Crystal record: TaNb2VO10 (P-4)

The starting structure is that of NbVO5 (P4/n), with 1/2 of the V replaced by Ta in one ordered arrangement.

Method
We optimised the atoms and lattice with plane-wave PBEsol in Quantum ESPRESSO, keeping the symmetry. We then ran the hybrid HSE06 (VASP) on the result.

Computing times, on virtual CPUs of a shared server
Method | k-points | One run
PBEsol (Quantum ESPRESSO) | 4×4×6 | 2.6 min on 8 CPUs
HSE06 (VASP) | 2×2×4 | not given
One run is the wall time to compute the 14-atom cell from scratch, at fixed geometry with those k-points, plus any analysis of its bands, orbitals and charges, which differs between methods.

Structure
data_TaNb2VO10
_symmetry_space_group_name_H-M 'P-4'
_symmetry_Int_Tables_number 81
_cell_length_a 6.841
_cell_length_b 6.841
_cell_length_c 4.053
_cell_angle_alpha 90
_cell_angle_beta 90
_cell_angle_gamma 90
loop_
_atom_site_label
_atom_site_fract_x
_atom_site_fract_y
_atom_site_fract_z
O1 0.525 0.2903 0.2703
O2 0 0.5 0.2506
O3 0.2172 0.0321 0.2421
V1 0.5 0.5 0.5
Nb1 0.5 0 0.1885
Ta1 0 0 0.5

Ta has 4 O at 1.83 Å; Nb has 6 O at 1.78 to 2.27 Å; V has 4 O at 1.72 Å.

Stability
The machine-learned potential MACE-MPA-0 relaxes the crystal into a higher symmetry, or very nearly so.

Properties
Property | PBEsol | HSE06
Band gap (eV) | 2.16 | 3.47
Formation energy (eV/atom) | −2.637 | n/a
Volume per atom (Å³) | 13.55 | n/a

In PBEsol the gap is nearly direct; the valence edge is mainly O p; the conduction edge is mainly Nb d and V d. mBJ in the program VASP has no result, as it failed a test of convergence.